Relaxed structures: Ba2ZrTiO6

In Ba2ZrTiO6, every Ti atom was replaced by Sn, Hf or Pb. Each began in the structure of Ba2ZrTiO6, and the atoms and the lattice relaxed within its symmetry.

Ba2ZrPbO6 (P4/mmm), relaxed in PBE (VASP):
{"group": "P4/mmm", "cell": {"a": 6.053, "c": 4.3}, "sites": [["Ba", "2f", 0, 0.5, 0], ["O", "1a", 0, 0, 0], ["O", "1c", 0.5, 0.5, 0], ["O", "4k", 0.2557, 0.2557, 0.5], ["Pb", "1b", 0, 0, 0.5], ["Zr", "1d", 0.5, 0.5, 0.5]]}

Ba2ZrPbO6 (P4/mmm), held on the lattice of Ba2ZrTiO6, relaxed in PBE (VASP):
{"group": "P4/mmm", "cell": {"a": 5.83, "c": 4.16}, "sites": [["Ba", "2f", 0, 0.5, 0], ["O", "1a", 0, 0, 0], ["O", "1c", 0.5, 0.5, 0], ["O", "4k", 0.2544, 0.2544, 0.5], ["Pb", "1b", 0, 0, 0.5], ["Zr", "1d", 0.5, 0.5, 0.5]]}
